Relaxed structures: Cu2CdSnS2Se2

In Cu2CdSnS2Se2, one Se atom in 8 was replaced by As or Br. All runs used one cell of 32 atoms, in which the atoms and the lattice relaxed.

Cu2CdSnS2Se2 (C2), relaxed in r2SCAN:
{"group": "C2", "cell": {"a": 12.509, "b": 5.709, "c": 5.724, "beta": 116.77}, "sites": [["Cd", "2a", 0, 0.9922, 0], ["Cu", "4c", 0.2497, 0.999, 0.7204], ["S", "4c", 0.1373, 0.7446, 0.3942], ["Se", "4c", 0.143, 0.2593, 0.8854], ["Sn", "2b", 0, 0.5103, 0.5]]}

Cu2CdSnS2Se2 (C2), relaxed in PBEsol:
{"group": "C2", "cell": {"a": 12.432, "b": 5.659, "c": 5.678, "beta": 116.78}, "sites": [["Cd", "2a", 0, 0.9923, 0], ["Cu", "4c", 0.2499, 0.9987, 0.7212], ["S", "4c", 0.1393, 0.7468, 0.3934], ["Se", "4c", 0.145, 0.2569, 0.8891], ["Sn", "2b", 0, 0.5113, 0.5]]}

Cu2CdSnS2Se2 (C2), relaxed in HSE06:
{"group": "C2", "cell": {"a": 12.55, "b": 5.739, "c": 5.754, "beta": 116.75}, "sites": [["Cd", "2a", 0, 0.9911, 0], ["Cu", "4c", 0.2495, 0.0002, 0.7214], ["S", "4c", 0.134, 0.7431, 0.3932], ["Se", "4c", 0.1404, 0.261, 0.8822], ["Sn", "2b", 0, 0.5088, 0.5]]}

As substituting for Se in Cu2CdSnS2Se2 (C2), 1 in 8, relaxed in r2SCAN:
32
Lattice="-2.5637 5.6643 5.0775 -2.5833 -5.7049 5.1127 12.5597 0.0215 0.0371" pbc="T T T"
Cu 8.67 0.017 1.465
S 0.743 -1.447 2.028
S 6.942 1.397 2.003
Sn -1.268 -2.775 2.535
Sn 5.023 -0.017 2.666
S 9.266 -1.457 3.105
S 3.011 1.389 3.071
Cu 7.536 -2.847 3.714
Cu 1.304 0.011 3.696
Cu 7.551 2.816 3.674
Se -0.492 -4.211 4.515
Se -0.502 1.455 4.508
Se 5.797 4.318 4.514
As 5.871 -1.42 4.63
Cd 3.767 -2.839 5.093
Cd 9.965 -0.049 5.119
Cd 3.689 2.803 5.071
Cd -2.527 5.618 5.094
Se 7.894 -4.248 5.73
Se 1.601 -1.386 5.687
Se 7.878 1.467 5.705
Se 1.632 4.328 5.676
Cu -0.152 -2.858 6.533
Cu 6.11 -0.027 6.546
Cu -0.107 2.827 6.507
S -1.883 -1.474 7.103
S 4.394 1.384 7.104
Sn 8.69 -2.795 7.685
Sn 2.393 0.034 7.658
S 6.689 -1.474 8.246
S 0.408 1.372 8.183
Cu -1.289 -0.029 8.773

As substituting for Se in Cu2CdSnS2Se2 (C2), 1 in 8, relaxed in PBEsol:
32
Lattice="-2.5455 5.6118 5.0364 -2.563 -5.6459 5.0656 12.4944 0.0191 0.0512" pbc="T T T"
Cu 8.62 0.011 1.461
S 0.772 -1.415 2.003
S 6.927 1.396 1.986
Sn -1.257 -2.736 2.502
Sn 4.998 -0.017 2.652
S 9.191 -1.434 3.096
S 2.979 1.388 3.054
Cu 7.521 -2.84 3.698
Cu 1.302 0.01 3.669
Cu 7.51 2.776 3.663
Se -0.47 -4.177 4.487
Se -0.478 1.43 4.488
Se 5.79 4.265 4.503
As 5.875 -1.413 4.621
Cd 3.752 -2.8 5.05
Cd 3.679 2.784 5.032
Cd 9.919 -0.043 5.084
Cd -2.511 5.573 5.05
Se 1.586 -1.384 5.622
Se 1.616 4.278 5.616
Se 7.839 -4.221 5.676
Se 7.819 1.43 5.653
Cu -0.148 -2.831 6.472
Cu 6.087 -0.024 6.531
Cu -0.103 2.798 6.451
S -1.836 -1.439 7.034
S 4.401 1.39 7.042
Sn 8.656 -2.755 7.63
Sn 2.389 0.045 7.598
S 0.391 1.38 8.127
S 6.632 -1.452 8.2
Cu -1.275 -0.023 8.7

As substituting for Se in Cu2CdSnS2Se2 (C2), 1 in 8, relaxed in HSE06:
32
Lattice="-2.581 5.6826 5.1033 -2.5942 -5.733 5.1529 12.6024 0.0144 0.0241" pbc="T T T"
Cu 8.701 0.015 1.454
S 0.694 -1.476 2.031
S 6.931 1.385 1.999
Sn -1.274 -2.81 2.562
Sn 5.035 -0.02 2.665
S 9.342 -1.481 3.115
S 3.047 1.374 3.092
Cu 7.584 -2.874 3.727
Cu 1.301 0.002 3.719
Cu 7.572 2.825 3.676
Se -0.517 -4.231 4.531
Se -0.534 1.46 4.51
Se 5.79 4.337 4.503
As 5.876 -1.427 4.637
Cd 3.768 -2.856 5.144
Cd 9.995 -0.067 5.142
Cd 3.688 2.817 5.08
Cd -2.549 5.64 5.132
Se 1.614 -1.388 5.738
Se 7.918 1.468 5.735
Se 1.641 4.339 5.721
Se 7.933 -4.257 5.776
Cu -0.113 2.824 6.536
Cu -0.153 -2.882 6.579
Cu 6.136 -0.013 6.598
S -1.935 -1.496 7.142
S 4.356 1.376 7.127
Sn -3.886 -2.837 7.707
Sn 2.384 0.019 7.704
S 0.439 1.367 8.244
S 6.746 -1.493 8.293
Cu -1.294 -0.042 8.838

Br substituting for Se in Cu2CdSnS2Se2 (C2), 1 in 8, relaxed in r2SCAN:
32
Lattice="-2.5937 5.7233 5.107 -2.534 -5.7353 5.1506 12.5737 -0.066 0.0681" pbc="T T T"
Cu 8.681 -0.087 1.478
S 0.746 -1.498 2.067
S 7.019 1.342 2.067
Sn 11.3 -2.882 2.631
Sn 4.911 0.026 2.648
S 2.896 1.515 3.046
S 9.288 -1.543 3.146
Cu 1.264 0.06 3.654
Cu 7.536 2.811 3.71
Cu 7.836 -3.173 3.759
Se -0.431 -4.226 4.535
Se -0.536 1.477 4.526
Se 5.781 4.301 4.547
Br 5.876 -1.667 4.833
Cd 3.637 2.81 5.107
Cd 9.958 -0.117 5.165
Cd -2.496 5.653 5.169
Cd 3.581 -3.109 5.262
Se 1.583 4.37 5.629
Se 1.673 -1.338 5.677
Se 7.885 1.433 5.748
Se 8.007 -4.401 5.827
Cu -0.13 -2.79 6.512
Cu -0.12 2.871 6.514
Cu 6.247 0.085 6.922
S -1.863 -1.428 7.116
S 4.407 1.375 7.131
Sn -3.821 -2.811 7.694
Sn 2.447 0.009 7.727
S 0.463 1.408 8.193
S 6.77 -1.54 8.384
Cu -1.26 0.007 8.789

Br substituting for Se in Cu2CdSnS2Se2 (C2), 1 in 8, relaxed in PBEsol:
32
Lattice="-2.5706 5.6725 5.0692 -2.524 -5.6827 5.1043 12.4831 -0.0515 0.0628" pbc="T T T"
Cu 8.627 -0.075 1.459
S 0.753 -1.473 2.043
S 7.001 1.361 2.041
Sn 11.208 -2.844 2.612
Sn 4.891 0.044 2.602
S 2.865 1.494 3.041
S 9.194 -1.496 3.125
Cu 1.256 0.043 3.635
Cu 7.747 -3.097 3.727
Cu 7.49 2.801 3.687
Se -0.423 -4.21 4.521
Se -0.51 1.452 4.509
Se 5.761 4.258 4.535
Br 5.828 -1.611 4.774
Cd 9.897 -0.103 5.128
Cd 3.626 2.788 5.07
Cd -2.494 5.604 5.125
Cd 3.55 -3.067 5.207
Se 1.633 -1.34 5.618
Se 1.561 4.313 5.574
Se 7.821 1.423 5.677
Se 7.917 -4.347 5.752
Cu -0.128 -2.782 6.46
Cu -0.129 2.844 6.463
Cu 6.195 0.082 6.814
S -1.819 -1.41 7.061
S 4.399 1.384 7.073
Sn -3.796 -2.779 7.63
Sn 2.427 0.02 7.664
S 0.428 1.411 8.13
S 6.692 -1.499 8.302
Cu -1.254 0.01 8.722

Br substituting for Se in Cu2CdSnS2Se2 (C2), 1 in 8, relaxed in HSE06:
32
Lattice="-2.5976 5.7457 5.1405 -2.5657 -5.7782 5.193 12.5979 -0.0359 0.0373" pbc="T T T"
Cd 0.098 -0.062 0.064
Cu 8.714 -0.046 1.452
S 7.016 1.398 2.033
S 0.693 -1.516 2.069
Sn 11.309 -2.875 2.625
Sn 4.97 0.04 2.621
S 9.331 -1.533 3.149
S 2.957 1.477 3.078
Cu 1.267 0.039 3.694
Cu 7.555 2.864 3.718
Cu 7.812 -3.144 3.769
Se -0.473 -4.246 4.548
Se -0.556 1.487 4.532
Se 5.764 4.353 4.539
Br 5.81 -1.651 4.846
Cd 3.638 2.831 5.115
Cd 9.972 -0.09 5.174
Cd 3.55 -3.114 5.269
Se 1.595 4.387 5.68
Se 1.654 -1.352 5.752
Se 7.908 1.471 5.787
Se 8.018 -4.381 5.859
Cu -0.15 -2.843 6.574
Cu -0.129 2.874 6.553
Cu 6.238 0.085 6.92
S -1.934 -1.47 7.155
S 4.359 1.384 7.162
Sn -3.853 -2.847 7.756
Sn 2.436 0.007 7.767
S 0.472 1.382 8.254
S 6.805 -1.539 8.425
Cu -1.295 -0.018 8.851
